Relaxed structures: NiPb3P4

Biaxial strain was applied to NiPb3P4 in the (100) plane. Positive strain is tensile. Indices refer to the conventional cell of the ordered crystal (I-42m). The atoms and the rest of the lattice relaxed, so that the only stress is the imposed one.

NiPb3P4 (I-42m), -2% biaxial strain in the (100) plane, relaxed in PBE:
{"group": "I222", "cell": {"a": 5.807, "b": 6.069, "c": 11.672}, "sites": [["Ni", "2a", 0, 0, 0], ["P", "8k", 0.2111, 0.2124, 0.1077], ["Pb", "2c", 0, 0, 0.5], ["Pb", "4j", 0, 0.5, 0.2496]]}

NiPb3P4 (I-42m), -1% biaxial strain in the (100) plane, relaxed in PBE:
{"group": "I222", "cell": {"a": 5.866, "b": 5.996, "c": 11.791}, "sites": [["Ni", "2a", 0, 0, 0], ["P", "8k", 0.2111, 0.2118, 0.1078], ["Pb", "2c", 0, 0, 0.5], ["Pb", "4j", 0, 0.5, 0.2498]]}

NiPb3P4 (I-42m), +1% biaxial strain in the (100) plane, relaxed in PBE:
{"group": "I222", "cell": {"a": 5.854, "b": 5.985, "c": 12.03}, "sites": [["Ni", "2a", 0, 0, 0], ["P", "8k", 0.2104, 0.2111, 0.892], ["Pb", "2c", 0, 0, 0.5], ["Pb", "4j", 0, 0.5, 0.2498]]}

NiPb3P4 (I-42m), +2% biaxial strain in the (100) plane, relaxed in PBE:
{"group": "I222", "cell": {"a": 5.782, "b": 6.044, "c": 12.149}, "sites": [["Ni", "2a", 0, 0, 0], ["P", "8k", 0.2096, 0.211, 0.8919], ["Pb", "2c", 0, 0, 0.5], ["Pb", "4j", 0, 0.5, 0.2496]]}

NiPb3P4 (I-42m), +2% biaxial strain in the (100) plane, other dimensions held, relaxed in PBE:
{"group": "I222", "cell": {"a": 5.925, "b": 6.044, "c": 12.149}, "sites": [["Ni", "2a", 0, 0, 0], ["P", "8k", 0.2097, 0.2103, 0.8922], ["Pb", "2c", 0, 0, 0.5], ["Pb", "4j", 0, 0.5, 0.2498]]}
